Relaxed structures: IrCuAl2

In IrCuAl2, every Ir atom was replaced by Ru, Rh or Ag. Each began in the structure of IrCuAl2, and the atoms and the lattice relaxed within its symmetry.

IrCuAl2 (P63mc), relaxed in r2SCAN (our DFT code):
{"group": "P6_3mc", "cell": {"a": 4.157, "c": 7.764}, "sites": [["Al", "2a", 0, 0, 0.2869], ["Al", "2b", "1/3", "2/3", 0.568], ["Cu", "2b", "1/3", "2/3", 0.9076], ["Ir", "2b", "1/3", "2/3", 0.2374]]}

IrCuAl2 (P63mc), relaxed in LDA (GPAW):
{"group": "P6_3mc", "cell": {"a": 4.116, "c": 7.688}, "sites": [["Al", "2a", 0, 0, 0.2912], ["Al", "2b", "1/3", "2/3", 0.5668], ["Cu", "2b", "1/3", "2/3", 0.9064], ["Ir", "2b", "1/3", "2/3", 0.2356]]}

IrCuAl2 (P63mc), relaxed in LAK (VASP):
{"group": "P6_3mc", "cell": {"a": 4.186, "c": 7.805}, "sites": [["Al", "2a", 0, 0, 0.2819], ["Al", "2b", "1/3", "2/3", 0.5697], ["Cu", "2b", "1/3", "2/3", 0.9088], ["Ir", "2b", "1/3", "2/3", 0.2396]]}

IrCuAl2 (P63mc), relaxed in TM (VASP):
{"group": "P6_3mc", "cell": {"a": 4.145, "c": 7.707}, "sites": [["Al", "2a", 0, 0, 0.292], ["Al", "2b", "1/3", "2/3", 0.5671], ["Cu", "2b", "1/3", "2/3", 0.9054], ["Ir", "2b", "1/3", "2/3", 0.2355]]}

IrCuAl2 (P63mc), relaxed in HSE12s (our DFT code):
{"group": "P6_3mc", "cell": {"a": 4.152, "c": 7.811}, "sites": [["Al", "2a", 0, 0, 0.2816], ["Al", "2b", "1/3", "2/3", 0.5679], ["Cu", "2b", "1/3", "2/3", 0.9098], ["Ir", "2b", "1/3", "2/3", 0.2407]]}

IrCuAl2 (P63mc), relaxed in HSE06 (our DFT code):
{"group": "P6_3mc", "cell": {"a": 4.153, "c": 7.821}, "sites": [["Al", "2a", 0, 0, 0.284], ["Al", "2b", "1/3", "2/3", 0.5673], ["Cu", "2b", "1/3", "2/3", 0.9094], ["Ir", "2b", "1/3", "2/3", 0.2393]]}

RuCuAl2 (P63mc), relaxed in PBEsol (our DFT code):
{"group": "P6_3mc", "cell": {"a": 4.14, "c": 7.661}, "sites": [["Al", "2a", 0, 0, 0.2977], ["Al", "2b", "1/3", "2/3", 0.5652], ["Cu", "2b", "1/3", "2/3", 0.9027], ["Ru", "2b", "1/3", "2/3", 0.2344]]}

RuCuAl2 (P63mc), relaxed in LDA (GPAW):
{"group": "P6_3mc", "cell": {"a": 4.108, "c": 7.605}, "sites": [["Al", "2a", 0, 0, 0.298], ["Al", "2b", "1/3", "2/3", 0.5652], ["Cu", "2b", "1/3", "2/3", 0.9026], ["Ru", "2b", "1/3", "2/3", 0.2342]]}

RuCuAl2 (P63mc), relaxed in LAK (VASP):
{"group": "P6_3mc", "cell": {"a": 4.189, "c": 7.761}, "sites": [["Al", "2a", 0, 0, 0.2896], ["Al", "2b", "1/3", "2/3", 0.5665], ["Cu", "2b", "1/3", "2/3", 0.9054], ["Ru", "2b", "1/3", "2/3", 0.2384]]}

RuCuAl2 (P63mc), relaxed in TM (VASP):
{"group": "P6_3mc", "cell": {"a": 4.139, "c": 7.654}, "sites": [["Al", "2a", 0, 0, 0.2985], ["Al", "2b", "1/3", "2/3", 0.5646], ["Cu", "2b", "1/3", "2/3", 0.9033], ["Ru", "2b", "1/3", "2/3", 0.2336]]}

RuCuAl2 (P63mc), relaxed in HSE12s (our DFT code):
{"group": "P6_3mc", "cell": {"a": 4.15, "c": 7.698}, "sites": [["Al", "2a", 0, 0, 0.287], ["Al", "2b", "1/3", "2/3", 0.5662], ["Cu", "2b", "1/3", "2/3", 0.9062], ["Ru", "2b", "1/3", "2/3", 0.2406]]}

RuCuAl2 (P63mc), relaxed in HSE06 (our DFT code):
{"group": "P6_3mc", "cell": {"a": 4.157, "c": 7.697}, "sites": [["Al", "2a", 0, 0, 0.2893], ["Al", "2b", "1/3", "2/3", 0.566], ["Cu", "2b", "1/3", "2/3", 0.9052], ["Ru", "2b", "1/3", "2/3", 0.2394]]}

RhCuAl2 (P63mc), relaxed in PBEsol (our DFT code):
{"group": "P6_3mc", "cell": {"a": 4.114, "c": 7.727}, "sites": [["Al", "2a", 0, 0, 0.2966], ["Al", "2b", "1/3", "2/3", 0.5647], ["Cu", "2b", "1/3", "2/3", 0.9047], ["Rh", "2b", "1/3", "2/3", 0.2341]]}

RhCuAl2 (P63mc), relaxed in LDA (GPAW):
{"group": "P6_3mc", "cell": {"a": 4.084, "c": 7.685}, "sites": [["Al", "2a", 0, 0, 0.2965], ["Al", "2b", "1/3", "2/3", 0.5645], ["Cu", "2b", "1/3", "2/3", 0.9049], ["Rh", "2b", "1/3", "2/3", 0.234]]}

RhCuAl2 (P63mc), relaxed in LAK (VASP):
{"group": "P6_3mc", "cell": {"a": 4.165, "c": 7.824}, "sites": [["Al", "2a", 0, 0, 0.2893], ["Al", "2b", "1/3", "2/3", 0.5663], ["Cu", "2b", "1/3", "2/3", 0.9068], ["Rh", "2b", "1/3", "2/3", 0.2376]]}

RhCuAl2 (P63mc), relaxed in TM (VASP):
{"group": "P6_3mc", "cell": {"a": 4.116, "c": 7.702}, "sites": [["Al", "2a", 0, 0, 0.2976], ["Al", "2b", "1/3", "2/3", 0.5646], ["Cu", "2b", "1/3", "2/3", 0.9043], ["Rh", "2b", "1/3", "2/3", 0.2335]]}

RhCuAl2 (P63mc), relaxed in HSE12s (our DFT code):
{"group": "P6_3mc", "cell": {"a": 4.129, "c": 7.764}, "sites": [["Al", "2a", 0, 0, 0.2862], ["Al", "2b", "1/3", "2/3", 0.5668], ["Cu", "2b", "1/3", "2/3", 0.9076], ["Rh", "2b", "1/3", "2/3", 0.2394]]}

RhCuAl2 (P63mc), relaxed in HSE06 (our DFT code):
{"group": "P6_3mc", "cell": {"a": 4.131, "c": 7.775}, "sites": [["Al", "2a", 0, 0, 0.2888], ["Al", "2b", "1/3", "2/3", 0.5663], ["Cu", "2b", "1/3", "2/3", 0.9069], ["Rh", "2b", "1/3", "2/3", 0.238]]}

AgCuAl2 (P63mc), relaxed in PBEsol (our DFT code):
{"group": "P6_3mc", "cell": {"a": 4.238, "c": 7.787}, "sites": [["Ag", "2b", "1/3", "2/3", 0.211], ["Al", "2a", 0, 0, 0.3544], ["Al", "2b", "1/3", "2/3", 0.5533], ["Cu", "2b", "1/3", "2/3", 0.8814]]}

AgCuAl2 (P63mc), relaxed in LDA (GPAW):
{"group": "P6_3mc", "cell": {"a": 4.201, "c": 7.709}, "sites": [["Ag", "2b", "1/3", "2/3", 0.2121], ["Al", "2a", 0, 0, 0.3508], ["Al", "2b", "1/3", "2/3", 0.5545], ["Cu", "2b", "1/3", "2/3", 0.8825]]}

AgCuAl2 (P63mc), relaxed in LAK (VASP):
{"group": "P6_3mc", "cell": {"a": 4.305, "c": 8.02}, "sites": [["Ag", "2b", "1/3", "2/3", 0.2023], ["Al", "2a", 0, 0, 0.3822], ["Al", "2b", "1/3", "2/3", 0.5429], ["Cu", "2b", "1/3", "2/3", 0.8726]]}

AgCuAl2 (P63mc), relaxed in TM (VASP):
{"group": "P6_3mc", "cell": {"a": 4.231, "c": 7.779}, "sites": [["Ag", "2b", "1/3", "2/3", 0.2086], ["Al", "2a", 0, 0, 0.3616], ["Al", "2b", "1/3", "2/3", 0.5507], ["Cu", "2b", "1/3", "2/3", 0.8791]]}

AgCuAl2 (P63mc), relaxed in HSE12s (our DFT code):
{"group": "P6_3mc", "cell": {"a": 4.283, "c": 7.884}, "sites": [["Ag", "2b", "1/3", "2/3", 0.2078], ["Al", "2a", 0, 0, 0.3654], ["Al", "2b", "1/3", "2/3", 0.5491], ["Cu", "2b", "1/3", "2/3", 0.8777]]}

AgCuAl2 (P63mc), relaxed in HSE06 (our DFT code):
{"group": "P6_3mc", "cell": {"a": 4.276, "c": 7.858}, "sites": [["Ag", "2b", "1/3", "2/3", 0.2088], ["Al", "2a", 0, 0, 0.3625], ["Al", "2b", "1/3", "2/3", 0.5503], ["Cu", "2b", "1/3", "2/3", 0.8784]]}

AgCuAl2 (P63mc), held on the lattice of IrCuAl2, relaxed in r2SCAN (our DFT code):
{"group": "P6_3mc", "cell": {"a": 4.157, "c": 7.763}, "sites": [["Ag", "2b", "1/3", "2/3", 0.2082], ["Al", "2a", 0, 0, 0.3603], ["Al", "2b", "1/3", "2/3", 0.5507], ["Cu", "2b", "1/3", "2/3", 0.8808]]}

AgCuAl2 (P63mc), held on the lattice of IrCuAl2, relaxed in PBEsol (our DFT code):
{"group": "P6_3mc", "cell": {"a": 4.148, "c": 7.736}, "sites": [["Ag", "2b", "1/3", "2/3", 0.2097], ["Al", "2a", 0, 0, 0.3553], ["Al", "2b", "1/3", "2/3", 0.5527], ["Cu", "2b", "1/3", "2/3", 0.8822]]}

AgCuAl2 (P63mc), held on the lattice of IrCuAl2, relaxed in LDA (GPAW):
{"group": "P6_3mc", "cell": {"a": 4.116, "c": 7.687}, "sites": [["Ag", "2b", "1/3", "2/3", 0.2104], ["Al", "2a", 0, 0, 0.3525], ["Al", "2b", "1/3", "2/3", 0.5536], ["Cu", "2b", "1/3", "2/3", 0.8834]]}

AgCuAl2 (P63mc), held on the lattice of IrCuAl2, relaxed in LAK (VASP):
{"group": "P6_3mc", "cell": {"a": 4.186, "c": 7.805}, "sites": [["Ag", "2b", "1/3", "2/3", 0.2036], ["Al", "2a", 0, 0, 0.3755], ["Al", "2b", "1/3", "2/3", 0.5459], ["Cu", "2b", "1/3", "2/3", 0.875]]}

AgCuAl2 (P63mc), held on the lattice of IrCuAl2, relaxed in TM (VASP):
{"group": "P6_3mc", "cell": {"a": 4.146, "c": 7.706}, "sites": [["Ag", "2b", "1/3", "2/3", 0.2078], ["Al", "2a", 0, 0, 0.3619], ["Al", "2b", "1/3", "2/3", 0.5507], ["Cu", "2b", "1/3", "2/3", 0.8796]]}

AgCuAl2 (P63mc), held on the lattice of IrCuAl2, relaxed in HSE12s (our DFT code):
{"group": "P6_3mc", "cell": {"a": 4.154, "c": 7.807}, "sites": [["Ag", "2b", "1/3", "2/3", 0.207], ["Al", "2a", 0, 0, 0.3632], ["Al", "2b", "1/3", "2/3", 0.5498], ["Cu", "2b", "1/3", "2/3", 0.88]]}

AgCuAl2 (P63mc), held on the lattice of IrCuAl2, relaxed in HSE06 (our DFT code):
{"group": "P6_3mc", "cell": {"a": 4.155, "c": 7.817}, "sites": [["Ag", "2b", "1/3", "2/3", 0.2077], ["Al", "2a", 0, 0, 0.3613], ["Al", "2b", "1/3", "2/3", 0.5503], ["Cu", "2b", "1/3", "2/3", 0.8807]]}
